TaW2Mo (C2/c)

This crystal was built from TaW2Mo (C2/m; itself made from W by substitution) by rearranging the Ta and W atoms into a pattern of space group C2/c.

How was it computed?
r2SCAN: meta-GGA DFT (VASP), gave the structure
PET-OMat-S: machine-learned potential, relaxed for itself
LDA: all-electron DFT (FLEUR), at the r2SCAN geometry

Computing times, on virtual CPUs of a shared server
Method | k-points | One run
r2SCAN (VASP) | 8×8×8 | not given
r2SCAN (GPAW) | 8×8×8 | 8.7 min on 8 CPUs
LDA (FLEUR) | 8×8×8 | not given
r2SCAN+rVV10 (VASP) | 8×8×8 | not given
PET-OMat-S | n/a | under 1 s on 1 CPU
One run is the wall time to compute the 8-atom cell from scratch, at fixed geometry with those k-points, plus any analysis of its bands, orbitals and charges, which differs between methods.

The density of states is a broadened average over interpolated bands, and can be 20% or more from the value at the Fermi level itself. The k-mesh alone can make changes of about 3% in the density of states, so its trend here is hardly resolved.

What does the calculation predict?
Method | Formation energy (eV/atom) | Volume per atom (Å³) | Bulk modulus (GPa) | Density of states within 0.4 eV of E_F (states/eV per atom)
r2SCAN | −0.077 | 16.33 | n/a | 0.41
PET-OMat-S | −0.079 | 16.50 | 259 | n/a
LDA | n/a | n/a | n/a | 0.45

It has no band gap in r2SCAN, and the states at the Fermi level are mainly W d and Mo d.

What is known of its stability?
At 0 K, PET-OMat-S finds no imaginary vibration in a supercell of 64 atoms. In r2SCAN another ordering, of space group C2/m, lies 10 meV/atom lower.

Where are the atoms?
The crystal is monoclinic (C2/c). Its primitive cell in POSCAR format:
TaW2Mo
1.0
5.5237 0.0014 0.0045
-1.8573 -4.5308 -2.6274
-1.8185 4.5215 -2.6
Mo Ta W
2 2 4
Direct
0.5 0 0
0 0.5 0.5
0 0 0
0 0.5 0
0.5 0.5 0.5
0.5 0 0.5
0 0 0.5
0.5 0.5 0